Crystal record: AuPbBi (Fddd)

This crystal was built from AuSnBi (P3m1) by replacing Sn by Pb, then relaxing it anew from a structure of space group Fddd.

VASP relaxed the cell in r2SCAN, with PBE PAW potentials (Au, Pb_d, Bi_d), a 450 eV cutoff, Gaussian smearing of 0.1 eV. That geometry also served for the hybrid HSE06 (VASP). A copy was also relaxed with PBEsol (VASP) and the machine-learned potential MACE-MPA-0.

Computing times, on virtual CPUs of a shared Intel Xeon server
Method | k-points | One run
r2SCAN (VASP) | 6×6×6 | not given
r2SCAN (GPAW) | 6×6×6 | 62 min on 8 CPUs
PBEsol (VASP) | 6×6×6 | not given
SCAN (VASP) | 6×6×6 | not given
HSE06 (VASP) | 6×6×6 | not given
MACE-MPA-0 | n/a | under 1 s on 1 CPU
One run is the wall time to compute the 12-atom cell from scratch, at fixed geometry with those k-points, plus any analysis of its bands, orbitals and charges, which differs between methods. HSE06 (VASP) takes its exact exchange from every second k-point along each axis.

HSE06 tends to make a metal's bands too wide and its moments too large, so a GGA is often nearer to measurement. The density of states is a broadened average over interpolated bands, and can be 20% or more from the value at the Fermi level itself.

Formation energy (eV/atom): r2SCAN gives 0.000, PBEsol gives −0.046, MACE-MPA-0 gives −0.046
Volume per atom (Å³): r2SCAN gives 26.45, PBEsol gives 25.50, MACE-MPA-0 gives 26.92
Bulk modulus (GPa): MACE-MPA-0 gives 56
Density of states within 0.4 eV of E_F (states/eV per atom): r2SCAN gives 0.41, HSE06 gives 0.36, PBEsol gives 0.42

It has no band gap in r2SCAN. It has none in HSE06 either.

At 0 K, MACE-MPA-0 finds no imaginary vibration in a supercell of 48 atoms. In r2SCAN another structure, of space group F-43m, lies 50 meV/atom lower.

The crystal is orthorhombic (Fddd). Its primitive cell in extended XYZ format, in Å:
12
Lattice="3.0546 4.8383 0 -3.0546 4.8383 0 3.0546 0 10.7398" pbc="T T T"
Pb 1.527 2.419 3.655
Pb 3.055 4.838 1.715
Pb 1.527 2.419 7.085
Pb 0 4.838 9.025
Au 1.527 7.257 2.973
Au 0 4.838 2.397
Au 1.527 7.257 7.767
Au 3.055 4.838 8.343
Bi 1.527 9.055 5.37
Bi 0 3.041 0
Bi 1.527 5.46 5.37
Bi 0 6.636 0